Relaxed structures: Ti3S5Se

In Ti3S5Se, one S atom in 20 (site 2 of 5) was replaced by Cl, As or Br. All runs used one cell of 36 atoms, in which the atoms and the lattice relaxed.

Cl substituting for S (site 2 of 5) in Ti3S5Se (P3m1), 1 in 20, relaxed in PBE+D3(BJ):
{"group": "P3m1", "cell": {"a": 6.76, "c": 16.919}, "sites": [["Cl", "1a", 0, 0, 0.2482], ["S", "1a", 0, 0, 0.5788], ["S", "1b", "1/3", "2/3", 0.0884], ["S", "1b", "1/3", "2/3", 0.422], ["S", "1b", "1/3", "2/3", 0.7467], ["S", "3d", 0, 0.5, 0.5787], ["S", "3d", 0.0017, 0.5008, 0.2514], ["S", "3d", 0.3302, 0.1651, 0.4189], ["S", "3d", 0.3335, 0.1668, 0.7467], ["S", "3d", 0.3345, 0.1672, 0.088], ["Se", "1a", 0, 0, 0.9101], ["Se", "3d", 0.0005, 0.5002, 0.9099], ["Ti", "1c", "2/3", "1/3", 0.006], ["Ti", "1c", "2/3", "1/3", 0.3365], ["Ti", "1c", "2/3", "1/3", 0.6627], ["Ti", "3d", 0.1666, 0.3332, 0.6627], ["Ti", "3d", 0.1667, 0.3334, 0.0069], ["Ti", "3d", 0.1719, 0.3439, 0.337]]}

As substituting for S (site 2 of 5) in Ti3S5Se (P3m1), 1 in 20, relaxed in PBE+D3(BJ):
{"group": "P3m1", "cell": {"a": 6.749, "c": 16.748}, "sites": [["As", "1a", 0, 0, 0.236], ["S", "1a", 0, 0, 0.5783], ["S", "1b", "1/3", "2/3", 0.0902], ["S", "1b", "1/3", "2/3", 0.4207], ["S", "1b", "1/3", "2/3", 0.7483], ["S", "3d", 0.0001, 0.5, 0.5781], ["S", "3d", 0.3292, 0.1646, 0.0915], ["S", "3d", 0.3329, 0.1665, 0.419], ["S", "3d", 0.3336, 0.1668, 0.748], ["S", "3d", 0.5007, 0.0013, 0.249], ["Se", "1a", 0, 0, 0.9102], ["Se", "3d", 0.5011, 0.0022, 0.911], ["Ti", "1c", "2/3", "1/3", 0.0102], ["Ti", "1c", "2/3", "1/3", 0.3335], ["Ti", "1c", "2/3", "1/3", 0.6629], ["Ti", "3d", 0.1666, 0.3332, 0.663], ["Ti", "3d", 0.167, 0.3341, 0.0076], ["Ti", "3d", 0.1684, 0.3367, 0.336]]}

Br substituting for S (site 2 of 5) in Ti3S5Se (P3m1), 1 in 20, relaxed in PBE+D3(BJ):
{"group": "P3m1", "cell": {"a": 6.773, "c": 16.996}, "sites": [["Br", "1a", 0, 0, 0.2414], ["S", "1a", 0, 0, 0.5796], ["S", "1b", "1/3", "2/3", 0.0866], ["S", "1b", "1/3", "2/3", 0.4245], ["S", "1b", "1/3", "2/3", 0.7464], ["S", "3d", 0.0017, 0.5008, 0.2541], ["S", "3d", 0.3299, 0.165, 0.4202], ["S", "3d", 0.3335, 0.1667, 0.7465], ["S", "3d", 0.3354, 0.1677, 0.0856], ["S", "3d", 0.5, 0.0001, 0.5795], ["Se", "1a", 0, 0, 0.9092], ["Se", "3d", 0.0009, 0.5004, 0.9087], ["Ti", "1c", "2/3", "1/3", 0.0039], ["Ti", "1c", "2/3", "1/3", 0.3384], ["Ti", "1c", "2/3", "1/3", 0.6631], ["Ti", "3d", 0.1666, 0.3331, 0.663], ["Ti", "3d", 0.1668, 0.3336, 0.0052], ["Ti", "3d", 0.1729, 0.3457, 0.3395]]}
